Relaxed structures: Ge5Si2C7

In Ge5Si2C7, every Ge atom was replaced by Sn or Ta. Each began in the structure of Ge5Si2C7, and the atoms and the lattice relaxed within its symmetry.

Ge5Si2C7 (R3m), unstable to distortion according to a learned potential, relaxed in rev-vdW-DF2 (VASP):
{"group": "R3m", "cell": {"a": 2.904, "c": 69.587}, "sites": [["C", "3a", 0, 0, 0.2594], ["C", "3a", 0, 0, 0.2814], ["C", "3a", 0, 0, 0.3682], ["C", "3a", 0, 0, 0.5553], ["C", "3a", 0, 0, 0.6719], ["C", "3a", 0, 0, 0.6943], ["C", "3a", 0, 0, 0.8818], ["Ge", "3a", 0, 0, 0.1055], ["Ge", "3a", 0, 0, 0.1444], ["Ge", "3a", 0, 0, 0.398], ["Ge", "3a", 0, 0, 0.8516], ["Ge", "3a", 0, 0, 0.9606], ["Si", "3a", 0, 0, 0.5824], ["Si", "3a", 0, 0, 0.9952]]}

Sn5Si2C7 (R3m), unstable to distortion according to a learned potential, relaxed in rev-vdW-DF2 (VASP):
{"group": "R3m", "cell": {"a": 3.048, "c": 75.583}, "sites": [["C", "3a", 0, 0, 0.2592], ["C", "3a", 0, 0, 0.279], ["C", "3a", 0, 0, 0.3649], ["C", "3a", 0, 0, 0.5586], ["C", "3a", 0, 0, 0.6707], ["C", "3a", 0, 0, 0.6914], ["C", "3a", 0, 0, 0.8856], ["Si", "3a", 0, 0, 0.5834], ["Si", "3a", 0, 0, 0.9955], ["Sn", "3a", 0, 0, 0.1052], ["Sn", "3a", 0, 0, 0.1453], ["Sn", "3a", 0, 0, 0.3952], ["Sn", "3a", 0, 0, 0.8548], ["Sn", "3a", 0, 0, 0.9611]]}

Ta5Si2C7 (R3m), unstable to distortion according to a learned potential, relaxed in rev-vdW-DF2 (VASP):
{"group": "R3m", "cell": {"a": 2.824, "c": 73.02}, "sites": [["C", "3a", 0, 0, 0.122], ["C", "3a", 0, 0, 0.3011], ["C", "3a", 0, 0, 0.3217], ["C", "3a", 0, 0, 0.4487], ["C", "3a", 0, 0, 0.6271], ["C", "3a", 0, 0, 0.7254], ["C", "3a", 0, 0, 0.7444], ["Si", "3a", 0, 0, 0.0008], ["Si", "3a", 0, 0, 0.4227], ["Ta", "3a", 0, 0, 0.037], ["Ta", "3a", 0, 0, 0.153], ["Ta", "3a", 0, 0, 0.5967], ["Ta", "3a", 0, 0, 0.8555], ["Ta", "3a", 0, 0, 0.894]]}

Ta5Si2C7 (R3m), held on the lattice of Ge5Si2C7, relaxed in r2SCAN+rVV10 (VASP):
{"group": "R3m", "cell": {"a": 2.89, "c": 69.268}, "sites": [["C", "3a", 0, 0, 0.1221], ["C", "3a", 0, 0, 0.3008], ["C", "3a", 0, 0, 0.3225], ["C", "3a", 0, 0, 0.4492], ["C", "3a", 0, 0, 0.6267], ["C", "3a", 0, 0, 0.725], ["C", "3a", 0, 0, 0.7455], ["Si", "3a", 0, 0, 0.0001], ["Si", "3a", 0, 0, 0.4224], ["Ta", "3a", 0, 0, 0.0374], ["Ta", "3a", 0, 0, 0.1533], ["Ta", "3a", 0, 0, 0.596], ["Ta", "3a", 0, 0, 0.8555], ["Ta", "3a", 0, 0, 0.8936]]}

Ta5Si2C7 (R3m), held on the lattice of Ge5Si2C7, relaxed in rev-vdW-DF2 (VASP):
{"group": "R3m", "cell": {"a": 2.904, "c": 69.585}, "sites": [["C", "3a", 0, 0, 0.2547], ["C", "3a", 0, 0, 0.2752], ["C", "3a", 0, 0, 0.3733], ["C", "3a", 0, 0, 0.5507], ["C", "3a", 0, 0, 0.6776], ["C", "3a", 0, 0, 0.6992], ["C", "3a", 0, 0, 0.8779], ["Si", "3a", 0, 0, 0.5775], ["Si", "3a", 0, 0, 0.9998], ["Ta", "3a", 0, 0, 0.1063], ["Ta", "3a", 0, 0, 0.1445], ["Ta", "3a", 0, 0, 0.404], ["Ta", "3a", 0, 0, 0.8467], ["Ta", "3a", 0, 0, 0.9626]]}
